Relaxed structures: Ga3Al2P2As3

In Ga3Al2P2As3, one Al atom in 6 (site 2 of 2) was replaced by Si, Zn or Pb. All runs used one cell of 30 atoms, in which the atoms and the lattice relaxed.

Ga3Al2P2As3 (Cm), relaxed in r2SCAN+rVV10:
{"group": "Cm", "cell": {"a": 13.064, "b": 3.939, "c": 9.648, "beta": 119.5}, "sites": [["Al", "2a", 0.0039, 0, 0.0014], ["Al", "2a", 0.1, 0.5, 0.4088], ["As", "2a", 0.2996, 0.5, 0.4471], ["As", "2a", 0.3997, 0, 0.8491], ["As", "2a", 0.4999, 0.5, 0.2522], ["Ga", "2a", 0.1969, 0, 0.8], ["Ga", "2a", 0.2949, 0.5, 0.1907], ["Ga", "2a", 0.4043, 0, 0.5991], ["P", "2a", 0.1017, 0.5, 0.655], ["P", "2a", 0.1991, 0, 0.0466]]}

Si substituting for Al (site 2 of 2) in Ga3Al2P2As3 (Cm), 1 in 6, relaxed in r2SCAN:
30
Lattice="-6.5363 5.9442 -0.0067 6.5363 5.9442 0.0067 4.745 0 -8.362" pbc="T T T"
As 5.344 1.995 -7.137
As 5.319 5.944 -7.094
As 5.344 9.894 -7.137
Ga 1.209 3.944 -6.659
Ga 7.755 5.944 -6.681
Ga 1.209 7.945 -6.659
P 1.803 1.967 -5.478
P 1.803 9.922 -5.478
P 1.743 5.944 -5.423
Ga 4.121 2 -5.025
Ga 4.085 5.944 -4.975
Ga 4.121 9.889 -5.025
As 4.745 3.964 -3.729
As -1.747 5.944 -3.746
As 4.745 7.924 -3.729
Al 0.632 1.972 -3.437
Si 0.629 5.944 -3.42
Al 0.632 9.916 -3.437
As 1.18 4.004 -2.154
As 1.18 7.884 -2.154
As -5.312 5.944 -2.131
Ga 3.592 3.979 -1.575
Ga -2.93 5.944 -1.563
Ga 3.592 7.91 -1.575
P -2.405 3.963 -0.378
P 4.163 5.944 -0.386
P -2.405 7.925 -0.378
Al -0.075 3.987 -0.017
Al 6.501 5.944 -0.017
Al -0.075 7.901 -0.017

Si substituting for Al (site 2 of 2) in Ga3Al2P2As3 (Cm), 1 in 6, relaxed in PBEsol:
30
Lattice="-6.526 5.9354 -0.0097 6.526 5.9354 0.0097 4.7337 0 -8.3452" pbc="T T T"
As 5.336 1.993 -7.121
As 5.307 5.935 -7.073
As 5.336 9.878 -7.121
Ga 7.739 5.935 -6.664
Ga 1.205 3.938 -6.643
Ga 1.205 7.932 -6.643
P 1.801 1.963 -5.474
P 1.801 9.908 -5.474
P 1.738 5.935 -5.42
Ga 4.113 1.997 -5.013
Ga 4.07 5.935 -4.959
Ga 4.113 9.873 -5.013
As 4.732 3.958 -3.716
As -1.747 5.935 -3.741
As 4.732 7.913 -3.716
Al 0.632 1.968 -3.436
Si 0.627 5.935 -3.419
Al 0.632 9.903 -3.436
As 1.18 3.998 -2.152
As 1.18 7.873 -2.152
As -5.297 5.935 -2.13
Ga 3.584 3.973 -1.565
Ga -2.919 5.935 -1.559
Ga 3.584 7.898 -1.565
P -2.407 3.956 -0.377
P 4.152 5.935 -0.382
P -2.407 7.915 -0.377
Al -0.078 3.983 -0.021
Al 6.488 5.935 -0.016
Al -0.078 7.888 -0.021

Si substituting for Al (site 2 of 2) in Ga3Al2P2As3 (Cm), 1 in 6, relaxed in r2SCAN+rVV10:
30
Lattice="-6.5168 5.9262 -0.0013 6.5168 5.9262 0.0013 4.7378 0 -8.3363" pbc="T T T"
As 5.337 1.989 -7.114
As 5.309 5.926 -7.07
As 5.337 9.863 -7.114
Ga 7.737 5.926 -6.665
Ga 1.213 3.932 -6.635
Ga 1.213 7.921 -6.635
P 1.802 1.959 -5.462
P 1.802 9.893 -5.462
P 1.741 5.926 -5.406
Ga 4.114 1.993 -5.011
Ga 4.076 5.926 -4.96
Ga 4.114 9.86 -5.011
As 4.732 3.951 -3.719
As -1.739 5.926 -3.73
As 4.732 7.901 -3.719
Al 0.633 1.966 -3.428
Si 0.629 5.926 -3.41
Al 0.633 9.886 -3.428
As 1.179 3.993 -2.147
As -5.294 5.926 -2.119
As 1.179 7.86 -2.147
Ga 3.582 3.967 -1.573
Ga -2.92 5.926 -1.556
Ga 3.582 7.885 -1.573
P -2.399 3.95 -0.375
P 4.15 5.926 -0.388
P -2.399 7.902 -0.375
Al -0.074 3.975 -0.017
Al 6.483 5.926 -0.022
Al -0.074 7.877 -0.017

Zn substituting for Al (site 2 of 2) in Ga3Al2P2As3 (Cm), 1 in 6, relaxed in r2SCAN:
30
Lattice="-6.5566 5.8965 -0.0131 6.5566 5.8965 0.0131 4.7516 0 -8.4218" pbc="T T T"
As 5.353 1.961 -7.135
As 5.361 5.896 -7.148
As 5.353 9.832 -7.135
Ga 1.228 3.953 -6.744
Ga 7.779 5.896 -6.726
Ga 1.228 7.84 -6.744
P 1.772 1.975 -5.52
P 1.784 5.896 -5.517
P 1.772 9.818 -5.52
Ga 4.083 5.896 -5.055
Ga 4.085 1.948 -5.031
Ga 4.085 9.845 -5.031
As 4.751 3.929 -3.758
As -1.778 5.896 -3.769
As 4.751 7.864 -3.758
Zn 0.634 5.896 -3.472
Al 0.628 1.985 -3.437
Al 0.628 9.807 -3.437
As 1.197 0 -2.121
As 1.204 3.948 -2.12
As 1.204 7.845 -2.12
Ga 3.575 3.925 -1.598
Ga -2.959 5.896 -1.632
Ga 3.575 7.868 -1.598
P -2.377 3.936 -0.404
P 4.167 5.896 -0.387
P -2.377 7.857 -0.404
Al -0.036 3.926 -0.022
Al 6.504 5.896 0.002
Al -0.036 7.867 -0.022

Zn substituting for Al (site 2 of 2) in Ga3Al2P2As3 (Cm), 1 in 6, relaxed in PBEsol:
30
Lattice="-6.5458 5.883 -0.0138 6.5458 5.883 0.0138 4.7427 0 -8.407" pbc="T T T"
As 5.346 1.957 -7.116
As 5.353 5.883 -7.132
As 5.346 9.809 -7.116
Ga 1.227 3.945 -6.733
Ga 7.767 5.883 -6.714
Ga 1.227 7.821 -6.733
P 1.77 1.971 -5.516
P 1.778 5.883 -5.505
P 1.77 9.795 -5.516
Ga 4.074 1.942 -5.019
Ga 4.072 5.883 -5.046
Ga 4.074 9.824 -5.019
As -1.766 5.883 -3.758
As 4.74 3.921 -3.749
As 4.74 7.845 -3.749
Zn 0.636 5.883 -3.474
Al 0.629 1.982 -3.434
Al 0.629 9.784 -3.434
As 1.202 3.95 -2.123
As -5.347 5.883 -2.131
As 1.202 7.816 -2.123
Ga 3.568 3.915 -1.591
Ga -2.952 5.883 -1.628
Ga 3.568 7.851 -1.591
P -2.376 3.927 -0.403
P 4.156 5.883 -0.386
P -2.376 7.839 -0.403
Al -0.038 3.915 -0.025
Al 6.49 5.883 0.003
Al -0.038 7.851 -0.025

Zn substituting for Al (site 2 of 2) in Ga3Al2P2As3 (Cm), 1 in 6, relaxed in r2SCAN+rVV10:
30
Lattice="-6.5377 5.8782 -0.0138 6.5377 5.8782 0.0138 4.7369 0 -8.3974" pbc="T T T"
As 5.338 1.955 -7.112
As 5.346 5.878 -7.124
As 5.338 9.801 -7.112
Ga 1.223 3.941 -6.725
Ga 7.756 5.878 -6.707
Ga 1.223 7.815 -6.725
P 1.767 1.969 -5.506
P 1.778 5.878 -5.501
P 1.767 9.787 -5.506
Ga 4.073 1.942 -5.015
Ga 4.069 5.878 -5.039
Ga 4.073 9.814 -5.015
As -1.772 5.878 -3.757
As 4.736 3.917 -3.746
As 4.736 7.839 -3.746
Zn 0.632 5.878 -3.464
Al 0.626 1.98 -3.428
Al 0.626 9.776 -3.428
As 1.201 3.938 -2.115
As -5.343 5.878 -2.129
As 1.201 7.818 -2.115
Ga 3.564 3.913 -1.593
Ga -2.95 5.878 -1.628
Ga 3.564 7.844 -1.593
P -2.371 3.924 -0.404
P 4.154 5.878 -0.386
P -2.371 7.833 -0.404
Al -0.036 3.915 -0.022
Al 6.486 5.878 0.003
Al -0.036 7.842 -0.022

Pb substituting for Al (site 2 of 2) in Ga3Al2P2As3 (Cm), 1 in 6, relaxed in r2SCAN:
30
Lattice="-6.6113 5.9712 0.0129 6.6113 5.9712 -0.0129 4.8249 0 -8.526" pbc="T T T"
Al 4.788 3.957 -8.475
Al 4.788 7.986 -8.475
As 5.481 5.971 -7.268
As 5.404 1.962 -7.202
As 5.404 9.981 -7.202
Ga 1.254 3.959 -6.88
Ga 1.254 7.984 -6.88
Ga 7.896 5.971 -6.838
P 1.968 5.971 -5.845
P 1.787 2.008 -5.591
P 1.787 9.935 -5.591
Ga 4.223 5.971 -5.168
Ga 4.106 2.011 -5.11
Ga 4.106 9.931 -5.11
As 4.804 3.99 -3.831
As -2.066 5.971 -3.802
As 4.804 7.953 -3.831
Al 0.642 1.954 -3.488
Pb 0.66 5.971 -3.493
Al 0.642 9.988 -3.488
As 7.786 5.971 -2.134
As 1.275 3.766 -2
As 1.275 8.177 -2
Ga 3.682 3.969 -1.634
Ga -3.033 5.971 -1.571
Ga 3.682 7.973 -1.634
P -2.373 3.975 -0.407
P 4.201 5.971 -0.411
P -2.373 7.967 -0.407
Al 6.537 5.971 -0.013

Pb substituting for Al (site 2 of 2) in Ga3Al2P2As3 (Cm), 1 in 6, relaxed in PBEsol:
30
Lattice="-6.6006 5.9583 0.0129 6.6006 5.9583 -0.0129 4.817 0 -8.5116" pbc="T T T"
Al 4.774 3.951 -8.46
Al 4.774 7.965 -8.46
As 5.475 5.958 -7.25
As 5.397 1.957 -7.189
As 5.397 9.96 -7.189
Ga 1.25 3.948 -6.867
Ga 1.25 7.968 -6.867
Ga 7.888 5.958 -6.825
P 1.957 5.958 -5.828
P 1.789 2.002 -5.589
P 1.789 9.914 -5.589
Ga 4.212 5.958 -5.157
Ga 4.101 2.009 -5.101
Ga 4.101 9.908 -5.101
As 4.795 3.983 -3.822
As -2.06 5.958 -3.791
As 4.795 7.934 -3.822
Al 0.644 1.948 -3.494
Pb 0.657 5.958 -3.488
Al 0.644 9.968 -3.494
As 7.78 5.958 -2.133
As 1.273 3.76 -2.001
As 1.273 8.156 -2.001
Ga 3.679 3.963 -1.629
Ga -3.024 5.958 -1.56
Ga 3.679 7.954 -1.629
P -2.374 3.967 -0.404
P 4.189 5.958 -0.41
P -2.374 7.95 -0.404
Al 6.523 5.958 -0.018

Pb substituting for Al (site 2 of 2) in Ga3Al2P2As3 (Cm), 1 in 6, relaxed in r2SCAN+rVV10:
30
Lattice="-6.59 5.9517 0.0132 6.59 5.9517 -0.0132 4.8097 0 -8.5007" pbc="T T T"
Al 4.771 3.946 -8.449
Al 4.771 7.958 -8.449
As 5.387 1.955 -7.178
As 5.466 5.952 -7.243
As 5.387 9.948 -7.178
Ga 1.248 3.944 -6.86
Ga 1.248 7.959 -6.86
Ga 7.874 5.952 -6.817
P 1.964 5.952 -5.834
P 1.782 2.001 -5.576
P 1.782 9.902 -5.576
Ga 4.21 5.952 -5.152
Ga 4.094 2.005 -5.093
Ga 4.094 9.898 -5.093
As 4.788 3.978 -3.819
As -2.059 5.952 -3.788
As 4.788 7.926 -3.819
Al 0.641 1.948 -3.48
Pb 0.66 5.952 -3.489
Al 0.641 9.955 -3.48
As 7.762 5.952 -2.128
As 1.27 3.755 -1.994
As 1.27 8.148 -1.994
Ga 3.67 3.958 -1.631
Ga -3.023 5.952 -1.563
Ga 3.67 7.946 -1.631
P -2.367 3.961 -0.407
P 4.186 5.952 -0.411
P -2.367 7.942 -0.407
Al 6.516 5.952 -0.013
